Relaxed structures: Zr11VO24

In Zr11VO24, every Zr atom was replaced by Ti, Sn or Hf. Each began in the structure of Zr11VO24, and the atoms and the lattice relaxed within its symmetry.

Ti11VO24 (Pmm2), spin-polarized, relaxed in PBE:
{"group": "Pmm2", "cell": {"a": 7.508, "b": 9.054, "c": 6.853}, "sites": [["O", "1a", 0, 0, 0.1875], ["O", "1a", 0, 0, 0.5762], ["O", "1c", 0.5, 0, 0.188], ["O", "1c", 0.5, 0, 0.5722], ["O", "2f", 0.2465, 0.5, 0.812], ["O", "2f", 0.2473, 0.5, 0.4235], ["O", "2g", 0, 0.3314, 0.1835], ["O", "2g", 0, 0.3323, 0.5722], ["O", "2h", 0.5, 0.3371, 0.5753], ["O", "2h", 0.5, 0.3392, 0.198], ["O", "4i", 0.2501, 0.1665, 0.4256], ["O", "4i", 0.2516, 0.1671, 0.8117], ["Ti", "1b", 0, 0.5, 0.3313], ["Ti", "2e", 0.2488, 0, 0.6626], ["Ti", "2g", 0, 0.1673, 0.3365], ["Ti", "2h", 0.5, 0.1657, 0.3405], ["Ti", "4i", 0.2487, 0.334, 0.6608], ["V", "1d", 0.5, 0.5, 0.3443]]}

Sn11VO24 (Pmm2), spin-polarized, unstable to distortion according to a learned potential, relaxed in PBE:
{"group": "Pmm2", "cell": {"a": 7.381, "b": 10.502, "c": 5.672}, "sites": [["O", "1a", 0, 0, 0.0929], ["O", "1a", 0, 0, 0.5892], ["O", "1c", 0.5, 0, 0.0687], ["O", "1c", 0.5, 0, 0.5699], ["O", "2f", 0.2017, 0.5, 0.896], ["O", "2f", 0.2402, 0.5, 0.4133], ["O", "2g", 0, 0.3029, 0.5798], ["O", "2g", 0, 0.3156, 0.0795], ["O", "2h", 0.5, 0.3699, 0.1389], ["O", "2h", 0.5, 0.3706, 0.6048], ["O", "4i", 0.2682, 0.1781, 0.421], ["O", "4i", 0.2914, 0.1777, 0.9182], ["Sn", "1b", 0, 0.5, 0.1798], ["Sn", "2e", 0.2676, 0, 0.7581], ["Sn", "2g", 0, 0.1648, 0.2971], ["Sn", "2h", 0.5, 0.175, 0.2132], ["Sn", "4i", 0.2464, 0.3351, 0.7145], ["V", "1d", 0.5, 0.5, 0.3233]]}

Sn11VO24 (Pmm2), held on the lattice of Zr11VO24, relaxed in PBE:
{"group": "Pmm2", "cell": {"a": 7.263, "b": 10.744, "c": 5.282}, "sites": [["O", "1a", 0, 0, 0.0619], ["O", "1a", 0, 0, 0.5686], ["O", "1c", 0.5, 0, 0.0626], ["O", "1c", 0.5, 0, 0.5534], ["O", "2f", 0.2058, 0.5, 0.9142], ["O", "2f", 0.2508, 0.5, 0.4171], ["O", "2g", 0, 0.3176, 0.0434], ["O", "2g", 0, 0.3281, 0.54], ["O", "2h", 0.5, 0.3632, 0.6072], ["O", "2h", 0.5, 0.3647, 0.1251], ["O", "4i", 0.2596, 0.1746, 0.4378], ["O", "4i", 0.2834, 0.1735, 0.9342], ["Sn", "1b", 0, 0.5, 0.2055], ["Sn", "2e", 0.2623, 0, 0.7571], ["Sn", "2g", 0, 0.1661, 0.2728], ["Sn", "2h", 0.5, 0.1722, 0.2269], ["Sn", "4i", 0.2415, 0.3351, 0.7356], ["V", "1d", 0.5, 0.5, 0.3102]]}
